Computed properties of PbWS2Te2 (P3m1)

PbWS2Te2 was built from SnMoS2Te2 (P3m1; itself made from SnS2 by substitution) by replacing Mo by W, then replacing Sn by Pb.

Method
Structure relaxed by rev-vdW-DF2 in the program VASP.

Computing times, on virtual CPUs of a shared server
Method | k-points | One run
rev-vdW-DF2 (VASP) | 13×13×3 | 2.3 min on 4 CPUs
revTPSS (VASP) | 13×13×3 | 15 min on 1 CPU
One run is the wall time to compute the 6-atom cell from scratch, at fixed geometry with those k-points, plus any analysis of its bands, orbitals and charges, which differs between methods.

A machine-learned potential finds that this structure, once disturbed, distorts and gains at least 136 meV per atom. The density of states is a broadened average over interpolated bands, and can be 20% or more from the value at the Fermi level itself. The formation energy's elemental references include the S8 molecule.

Properties
Property | rev-vdW-DF2
Formation energy (eV/atom) | −0.258
Volume per atom (Å³) | 24.10
Density of states at E_F (states/eV per atom) | 0.58

It has no band gap in rev-vdW-DF2, and the states at the Fermi level are mainly Te p and W d.

Structure
The crystal is trigonal (P3m1). Its primitive cell in POSCAR format:
PbWS2Te2
1.0
3.2756 0 0
-1.6378 2.8368 0
0 0 15.5621
S W Pb Te
2 1 1 2
Direct
0.3333 0.6667 0.2258
0 0 0.0277
0.6667 0.3333 0.1267
0.3333 0.6667 0.6239
0.6667 0.3333 0.8184
0 0 0.4275